Relaxed structures: Sn2SiGeSe8

Hydrostatic pressure was applied to Sn2SiGeSe8. The atoms and the lattice relaxed at each pressure.

Sn2SiGeSe8 (P-1), at 1 GPa, relaxed in PBEsol (VASP):
{"group": "P-1", "cell": {"a": 6.367, "b": 6.42, "c": 7.056, "alpha": 86.46, "beta": 85.43, "gamma": 88.26}, "sites": [["Ge", "1f", 0.5, 0, 0.5], ["Se", "2i", 0.1193, 0.9197, 0.384], ["Se", "2i", 0.1384, 0.5771, 0.8857], ["Se", "2i", 0.4215, 0.3991, 0.3248], ["Se", "2i", 0.4404, 0.1307, 0.8802], ["Si", "1e", 0.5, 0.5, 0], ["Sn", "1a", 0, 0, 0], ["Sn", "1g", 0, 0.5, 0.5]]}

Sn2SiGeSe8 (P-1), at 2 GPa, relaxed in PBEsol (VASP):
{"group": "P-1", "cell": {"a": 6.315, "b": 6.353, "c": 7.042, "alpha": 86.84, "beta": 85.68, "gamma": 88.32}, "sites": [["Ge", "1f", 0.5, 0, 0.5], ["Se", "2i", 0.1189, 0.9203, 0.3815], ["Se", "2i", 0.1385, 0.5769, 0.8843], ["Se", "2i", 0.4213, 0.3992, 0.3245], ["Se", "2i", 0.44, 0.1304, 0.8784], ["Si", "1e", 0.5, 0.5, 0], ["Sn", "1a", 0, 0, 0], ["Sn", "1g", 0, 0.5, 0.5]]}

Sn2SiGeSe8 (P-1), at 4 GPa, relaxed in PBEsol (VASP):
{"group": "P-1", "cell": {"a": 6.129, "b": 6.196, "c": 7.095, "alpha": 87.88, "beta": 87.5, "gamma": 88.96}, "sites": [["Ge", "1f", 0.5, 0, 0.5], ["Se", "2i", 0.1103, 0.9221, 0.3709], ["Se", "2i", 0.1337, 0.5772, 0.8812], ["Se", "2i", 0.4232, 0.401, 0.3207], ["Se", "2i", 0.4389, 0.1276, 0.8728], ["Si", "1e", 0.5, 0.5, 0], ["Sn", "1a", 0, 0, 0], ["Sn", "1g", 0, 0.5, 0.5]]}
